Relaxed structures: LaAg2Sn2

One point defect at a time was put into LaAg2Sn2: Sn-on-Ag antisite; Sn vacancy. The perfect cell has 25 atoms. Its lattice was held, and the atoms relaxed.

A neutral Sn-on-Ag antisite in LaAg2Sn2 (I4/mmm), 25-atom cell, relaxed in r2SCAN:
{"group": "I-4", "cell": {"a": 10.208, "c": 11.848}, "sites": [["Ag", "2c", 0, 0.5, 0.25], ["Ag", "8g", 0.0949, 0.2065, 0.2602], ["Ag", "8g", 0.1046, 0.1954, 0.751], ["La", "2a", 0, 0, 0], ["La", "8g", 0.099, 0.702, 0.5003], ["Sn", "2d", 0, 0.5, 0.75], ["Sn", "4e", 0, 0, 0.3831], ["Sn", "8g", 0.0939, 0.6982, 0.1141], ["Sn", "8g", 0.1065, 0.7158, 0.8805]]}

A neutral Sn-on-Ag antisite in LaAg2Sn2 (I4/mmm), 25-atom cell, relaxed in PBEsol:
{"group": "I-4", "cell": {"a": 10.095, "c": 11.678}, "sites": [["Ag", "2c", 0, 0.5, 0.25], ["Ag", "8g", 0.0975, 0.2046, 0.2607], ["Ag", "8g", 0.1014, 0.1981, 0.7504], ["La", "2a", 0, 0, 0], ["La", "8g", 0.0982, 0.7007, 0.5002], ["Sn", "2d", 0, 0.5, 0.75], ["Sn", "4e", 0, 0, 0.3827], ["Sn", "8g", 0.0934, 0.7006, 0.1175], ["Sn", "8g", 0.1077, 0.7155, 0.8829]]}

A neutral Sn vacancy in LaAg2Sn2 (I4/mmm), 25-atom cell, relaxed in r2SCAN:
{"group": "I4", "cell": {"a": 10.208, "c": 11.848}, "sites": [["Ag", "4b", 0, 0.5, 0.3461], ["Ag", "8c", 0.0829, 0.1858, 0.8622], ["Ag", "8c", 0.086, 0.179, 0.3335], ["La", "2a", 0, 0, 0.5998], ["La", "8c", 0.0982, 0.6936, 0.0961], ["Sn", "2a", 0, 0, 0.039], ["Sn", "8c", 0.103, 0.7044, 0.4762], ["Sn", "8c", 0.1114, 0.7035, 0.7196]]}

A neutral Sn vacancy in LaAg2Sn2 (I4/mmm), 25-atom cell, relaxed in PBEsol:
{"group": "I4", "cell": {"a": 10.095, "c": 11.678}, "sites": [["Ag", "4b", 0, 0.5, 0.3456], ["Ag", "8c", 0.0827, 0.1806, 0.8719], ["Ag", "8c", 0.0831, 0.1792, 0.3191], ["La", "2a", 0, 0, 0.596], ["La", "8c", 0.0977, 0.6886, 0.0957], ["Sn", "2a", 0, 0, 0.0824], ["Sn", "8c", 0.105, 0.7096, 0.4709], ["Sn", "8c", 0.1066, 0.7092, 0.7205]]}
